Computed properties of Nb3VC2N2 (Cm)

The starting structure is that of NbN (P-6m2), with 1/4 of the Nb replaced by V and 1/2 of the N replaced by C in one ordered arrangement.

How was it computed?
PBEsol: plane-wave DFT (VASP), gave the structure
PET-OMat-S: machine-learned potential, relaxed for itself

Computing times, on virtual CPUs of a shared server
Method | k-points | One run
PBEsol (VASP) | 14×14×5 | 2.2 min on 8 CPUs
r2SCAN (VASP) | 14×14×5 | 7.2 min on 6 CPUs
PET-OMat-S | n/a | under 1 s on 1 CPU
One run is the wall time to compute the 8-atom cell from scratch, at fixed geometry with those k-points, plus any analysis of its bands, orbitals and charges, which differs between methods.

The density of states is a broadened average over interpolated bands, and can be 20% or more from the value at the Fermi level itself. The formation energy's elemental references include diamond-cubic C. The k-mesh alone can make changes of about 3% in the density of states, so its trend here is hardly resolved.

Where are the atoms?
The crystal is monoclinic, Cm (No. 8), with a = 7.527 Å, b = 2.943 Å, c = 7.582 Å, β = 95.6°. Its sites are C 2a (0.168, 0, 0.178), 2a (0.416, 0, 0.912); N 2a (0.913, 0, 0.420), 2a (0.668, 0, 0.653); V 2a (0.210, 0, 0.460); Nb 2a (0.708, 0, 0.959), 2a (0.460, 0, 0.218), 2a (0.956, 0, 0.699).

What is known of its stability?
At 0 K, PET-OMat-S finds no imaginary vibration in a supercell of 32 atoms.

What does the calculation predict?
Formation energy (eV/atom): PBEsol gives −0.766, PET-OMat-S gives −0.651
Volume per atom (Å³): PBEsol gives 10.45, PET-OMat-S gives 10.86
Bulk modulus (GPa): PET-OMat-S gives 295
Density of states at E_F (states/eV per atom): PBEsol gives 0.57

It has no band gap in PBEsol, and the states at the Fermi level are mainly Nb d and V d.